Relaxed structures: Pd3Sn4

Films of Pd3Sn4 with (10-11) faces were cut to different thicknesses. Each has the bulk's composition, and bare surfaces. The in-plane lattice was held at the bulk's, and all atoms relaxed.

The (10-11) surface of Pd3Sn4 (R-3m), 3.7 Å film, relaxed in r2SCAN (VASP):
7
Lattice="4.2773 0 0 -2.1387 9.4491 0 0 0 15.7726" pbc="T T F"
Sn 0 3.545 6.987
Sn 2.139 7.554 7.245
Pd 0 6.124 7.592
Pd 0 8.961 7.886
Pd 2.139 2.35 8.181
Sn 0 0.92 8.528
Sn 2.139 4.929 8.786

The (10-11) surface of Pd3Sn4 (R-3m), 3.7 Å film, relaxed in PBEsol (VASP):
7
Lattice="4.2504 0 0 -2.1252 9.3745 0 0 0 15.7726" pbc="T T F"
Sn 0 3.544 6.961
Sn 2.125 7.487 7.268
Pd 0 6.079 7.656
Pd 0 8.891 7.886
Pd 2.125 2.328 8.116
Sn 0 0.92 8.505
Sn 2.125 4.863 8.812

The (10-11) surface of Pd3Sn4 (R-3m), 7.3 Å film, relaxed in r2SCAN (VASP):
14
Lattice="4.2773 0 0 -2.1387 9.4491 0 0 0 19.4238" pbc="T T F"
Sn 0 3.623 6.837
Sn 2.139 7.957 7.21
Pd 0 6.312 7.691
Pd 2.139 2.421 8.163
Sn 2.139 5.032 8.559
Pd 0 8.941 8.645
Sn 0 1.095 9.009
Sn 0 6.891 10.415
Pd 2.139 8.494 10.778
Sn 2.139 2.955 10.864
Pd 2.139 5.565 11.26
Pd 0 1.675 11.733
Sn 2.139 0.03 12.214
Sn 0 4.364 12.587

The (10-11) surface of Pd3Sn4 (R-3m), 7.3 Å film, relaxed in PBEsol (VASP):
14
Lattice="4.2504 0 0 -2.1252 9.3745 0 0 0 19.4238" pbc="T T F"
Sn 0 3.601 6.845
Sn 2.125 7.91 7.287
Pd 0 6.275 7.68
Pd 2.125 2.408 8.145
Sn 2.125 5.002 8.577
Pd 0 8.893 8.689
Sn 0 1.125 9.03
Sn 0 6.798 10.394
Pd 2.125 8.405 10.735
Sn 2.125 2.921 10.847
Pd 2.125 5.515 11.279
Pd 0 1.648 11.744
Sn 2.125 0.013 12.137
Sn 0 4.322 12.579

The (10-11) surface of Pd3Sn4 (R-3m), 11.0 Å film, relaxed in r2SCAN (VASP):
21
Lattice="4.2773 0 0 -2.1387 9.4491 0 0 0 23.075" pbc="T T F"
Sn 0 3.538 6.872
Sn 2.139 7.84 6.942
Pd 0 6.264 7.607
Pd 2.139 2.275 8.156
Pd 0 8.957 8.207
Sn 2.139 4.997 8.517
Sn 0 0.838 9.262
Sn 0 7.243 10.249
Sn 2.139 2.945 10.73
Pd 2.139 5.7 11.198
Pd 2.139 8.474 11.538
Pd 0 1.798 11.877
Sn 0 4.554 12.345
Sn 2.139 0.256 12.826
Sn 2.139 6.66 13.813
Sn 0 2.501 14.558
Pd 0 5.223 14.919
Pd 0 7.991 14.868
Pd 2.139 1.234 15.468
Sn 2.139 9.108 16.133
Sn 2.139 3.961 16.203

The (10-11) surface of Pd3Sn4 (R-3m), 11.0 Å film, relaxed in PBEsol (VASP):
21
Lattice="4.2504 0 0 -2.1252 9.3745 0 0 0 23.075" pbc="T T F"
Sn 0 3.47 6.921
Sn 2.125 7.76 6.97
Pd 0 6.197 7.602
Pd 2.125 2.239 8.184
Pd 0 8.884 8.186
Sn 2.125 4.954 8.552
Sn 0 0.798 9.286
Sn 0 7.198 10.238
Sn 2.125 2.912 10.748
Pd 2.125 5.668 11.194
Pd 2.125 8.407 11.538
Pd 0 1.772 11.881
Sn 0 4.528 12.327
Sn 2.125 0.241 12.837
Sn 2.125 6.641 13.789
Sn 0 2.486 14.523
Pd 0 5.2 14.891
Pd 0 7.93 14.889
Pd 2.125 1.242 15.473
Sn 2.125 9.054 16.105
Sn 2.125 3.969 16.154
